Relaxed structures: W4Mo

In W4Mo, a fraction x of the Mo atoms was replaced by Nb. Every composition used one cell of 10 atoms with 2 of these sites, and the atoms and the lattice relaxed.

W4Mo (P-1), relaxed in r2SCAN (our DFT code):
{"group": "P-1", "cell": {"a": 3.172, "b": 5.242, "c": 5.246, "alpha": 84.81, "beta": 72.44, "gamma": 72.48}, "sites": [["Mo", "1a", 0, 0, 0], ["W", "2i", 0.2002, 0.3994, 0.2], ["W", "2i", 0.4003, 0.7999, 0.3995]]}

W4Mo (P-1), relaxed in PBEsol (our DFT code):
{"group": "P-1", "cell": {"a": 3.158, "b": 5.216, "c": 5.218, "alpha": 84.82, "beta": 72.48, "gamma": 72.42}, "sites": [["Mo", "1a", 0, 0, 0], ["W", "2i", 0.2003, 0.3995, 0.2], ["W", "2i", 0.4003, 0.8, 0.3995]]}

W4Mo (P-1), relaxed in BEEF-vdW (VASP):
{"group": "P-1", "cell": {"a": 3.191, "b": 5.273, "c": 5.276, "alpha": 84.81, "beta": 72.45, "gamma": 72.46}, "sites": [["Mo", "1a", 0, 0, 0], ["W", "2i", 0.2003, 0.3994, 0.2], ["W", "2i", 0.4003, 0.7999, 0.3994]]}

W4Mo (P-1), relaxed in optB86b-vdW (VASP):
{"group": "P-1", "cell": {"a": 3.167, "b": 5.232, "c": 5.234, "alpha": 84.82, "beta": 72.48, "gamma": 72.42}, "sites": [["Mo", "1a", 0, 0, 0], ["W", "2i", 0.2001, 0.3997, 0.2001], ["W", "2i", 0.4002, 0.7999, 0.3998]]}

W4Mo (P-1), relaxed in r2SCAN+SOC (our DFT code):
{"group": "P-1", "cell": {"a": 3.169, "b": 5.247, "c": 5.249, "alpha": 84.83, "beta": 72.46, "gamma": 72.5}, "sites": [["Mo", "1a", 0, 0, 0], ["W", "2i", 0.2003, 0.3992, 0.2001], ["W", "2i", 0.4004, 0.7999, 0.3993]]}

W4Mo (P-1), relaxed in HSE06 (our DFT code):
{"group": "P-1", "cell": {"a": 3.163, "b": 5.231, "c": 5.233, "alpha": 84.8, "beta": 72.41, "gamma": 72.52}, "sites": [["Mo", "1a", 0, 0, 0], ["W", "2i", 0.2006, 0.1998, 0.399], ["W", "2i", 0.4004, 0.3989, 0.8002]]}

W4Mo (P-1), relaxed in HSEsol+SOC (our DFT code):
{"group": "P-1", "cell": {"a": 3.143, "b": 5.21, "c": 5.21, "alpha": 84.82, "beta": 72.45, "gamma": 72.53}, "sites": [["Mo", "1a", 0, 0, 0], ["W", "2i", 0.2007, 0.3987, 0.1999], ["W", "2i", 0.4005, 0.8002, 0.3987]]}

W4Mo (P-1), relaxed in vdW-DF2 (SIESTA):
{"group": "P-1", "cell": {"a": 3.242, "b": 5.366, "c": 5.367, "alpha": 84.8, "beta": 72.44, "gamma": 72.44}, "sites": [["Mo", "1a", 0, 0, 0], ["W", "2i", 0.2, 0.3999, 0.2001], ["W", "2i", 0.4001, 0.7999, 0.3999]]}

W8NbMo (P-1), relaxed in PBEsol (our DFT code):
{"group": "P-1", "cell": {"a": 5.241, "b": 5.242, "c": 6.319, "alpha": 72.49, "beta": 72.54, "gamma": 84.79}, "sites": [["Mo", "1b", 0, 0, 0.5], ["Nb", "1a", 0, 0, 0], ["W", "2i", 0.2007, 0.4005, 0.1006], ["W", "2i", 0.2015, 0.4007, 0.5986], ["W", "2i", 0.4001, 0.798, 0.2014], ["W", "2i", 0.4011, 0.7996, 0.6988]]}

W8NbMo (P-1), relaxed in BEEF-vdW (VASP):
{"group": "P-1", "cell": {"a": 5.301, "b": 5.301, "c": 6.387, "alpha": 72.49, "beta": 72.46, "gamma": 84.78}, "sites": [["Mo", "1b", 0, 0, 0.5], ["Nb", "1a", 0, 0, 0], ["W", "2i", 0.2005, 0.5989, 0.3012], ["W", "2i", 0.2019, 0.5996, 0.7987], ["W", "2i", 0.4007, 0.2007, 0.1006], ["W", "2i", 0.4007, 0.2015, 0.5986]]}

W8NbMo (P-1), relaxed in optB86b-vdW (VASP):
{"group": "P-1", "cell": {"a": 5.26, "b": 5.261, "c": 6.342, "alpha": 72.49, "beta": 72.54, "gamma": 84.79}, "sites": [["Mo", "1b", 0, 0, 0.5], ["Nb", "1a", 0, 0, 0], ["W", "2i", 0.2009, 0.401, 0.1006], ["W", "2i", 0.2016, 0.4014, 0.5982], ["W", "2i", 0.4007, 0.7978, 0.2015], ["W", "2i", 0.4017, 0.7994, 0.6986]]}

W8NbMo (P-1), relaxed in r2SCAN+SOC (our DFT code):
{"group": "P-1", "cell": {"a": 5.273, "b": 5.274, "c": 6.353, "alpha": 72.43, "beta": 72.47, "gamma": 84.79}, "sites": [["Mo", "1b", 0, 0, 0.5], ["Nb", "1a", 0, 0, 0], ["W", "2i", 0.2008, 0.4007, 0.1007], ["W", "2i", 0.2017, 0.4007, 0.5984], ["W", "2i", 0.4004, 0.798, 0.2015], ["W", "2i", 0.4011, 0.7994, 0.6987]]}

W8NbMo (P-1), relaxed in HSE06 (our DFT code):
{"group": "P-1", "cell": {"a": 5.263, "b": 5.264, "c": 6.33, "alpha": 72.45, "beta": 72.44, "gamma": 84.8}, "sites": [["Mo", "1b", 0, 0, 0.5], ["Nb", "1a", 0, 0, 0], ["W", "2i", 0.2004, 0.5989, 0.3015], ["W", "2i", 0.2019, 0.5998, 0.7983], ["W", "2i", 0.4005, 0.2016, 0.5984], ["W", "2i", 0.4007, 0.2006, 0.1009]]}

W8NbMo (P-1), relaxed in HSEsol+SOC (our DFT code):
{"group": "P-1", "cell": {"a": 5.234, "b": 5.235, "c": 6.308, "alpha": 72.37, "beta": 72.44, "gamma": 84.78}, "sites": [["Mo", "1b", 0, 0, 0.5], ["Nb", "1a", 0, 0, 0], ["W", "2i", 0.2007, 0.4004, 0.1009], ["W", "2i", 0.2015, 0.4002, 0.5985], ["W", "2i", 0.4, 0.7983, 0.2016], ["W", "2i", 0.4006, 0.7995, 0.6987]]}

W8NbMo (P-1), relaxed in vdW-DF2 (SIESTA):
{"group": "P-1", "cell": {"a": 5.389, "b": 5.391, "c": 6.499, "alpha": 72.46, "beta": 72.5, "gamma": 84.8}, "sites": [["Mo", "1b", 0, 0, 0.5], ["Nb", "1a", 0, 0, 0], ["W", "2i", 0.2007, 0.4012, 0.1005], ["W", "2i", 0.2015, 0.4011, 0.5984], ["W", "2i", 0.401, 0.7982, 0.2012], ["W", "2i", 0.4014, 0.7995, 0.6988]]}

W4Nb (P-1), relaxed in r2SCAN (our DFT code):
{"group": "P-1", "cell": {"a": 3.187, "b": 5.292, "c": 5.293, "alpha": 84.85, "beta": 72.55, "gamma": 72.51}, "sites": [["Nb", "1a", 0, 0, 0], ["W", "2i", 0.1974, 0.2023, 0.4032], ["W", "2i", 0.3994, 0.4032, 0.7977]]}

W4Nb (P-1), relaxed in PBEsol (our DFT code):
{"group": "P-1", "cell": {"a": 3.169, "b": 5.266, "c": 5.266, "alpha": 84.86, "beta": 72.54, "gamma": 72.54}, "sites": [["Nb", "1a", 0, 0, 0], ["W", "2i", 0.1977, 0.4027, 0.2021], ["W", "2i", 0.3996, 0.7979, 0.4027]]}

W4Nb (P-1), relaxed in BEEF-vdW (VASP):
{"group": "P-1", "cell": {"a": 3.205, "b": 5.321, "c": 5.322, "alpha": 84.86, "beta": 72.55, "gamma": 72.52}, "sites": [["Nb", "1a", 0, 0, 0], ["W", "2i", 0.1977, 0.202, 0.4028], ["W", "2i", 0.3995, 0.4028, 0.798]]}

W4Nb (P-1), relaxed in r2SCAN+SOC (our DFT code):
{"group": "P-1", "cell": {"a": 3.187, "b": 5.294, "c": 5.295, "alpha": 84.84, "beta": 72.56, "gamma": 72.52}, "sites": [["Nb", "1a", 0, 0, 0], ["W", "2i", 0.1974, 0.2023, 0.403], ["W", "2i", 0.3996, 0.403, 0.7977]]}
